Relaxed structures: Ga4Al2As5Sb

In Ga4Al2As5Sb, every As atom was replaced by N or P. Each began in the structure of Ga4Al2As5Sb, and the atoms and the lattice relaxed within its symmetry.

Ga4Al2P5Sb (Pm), held on the lattice of Ga4Al2As5Sb, relaxed in PBEsol:
{"group": "Pm", "cell": {"a": 7.036, "b": 4.064, "c": 9.947, "beta": 90.05}, "sites": [["Al", "1a", 0.9773, 0, 0.9856], ["Al", "1b", 0.5209, 0.5, 0.9942], ["Ga", "1a", 0.3368, 0, 0.6711], ["Ga", "1a", 0.6677, 0, 0.334], ["Ga", "1b", 0.1667, 0.5, 0.3524], ["Ga", "1b", 0.83, 0.5, 0.661], ["P", "1a", 0.3368, 0, 0.4263], ["P", "1a", 0.6656, 0, 0.0829], ["P", "1a", 0.9956, 0, 0.7409], ["P", "1b", 0.5047, 0.5, 0.7498], ["P", "1b", 0.8304, 0.5, 0.4174], ["Sb", "1b", 0.1675, 0.5, 0.0843]]}
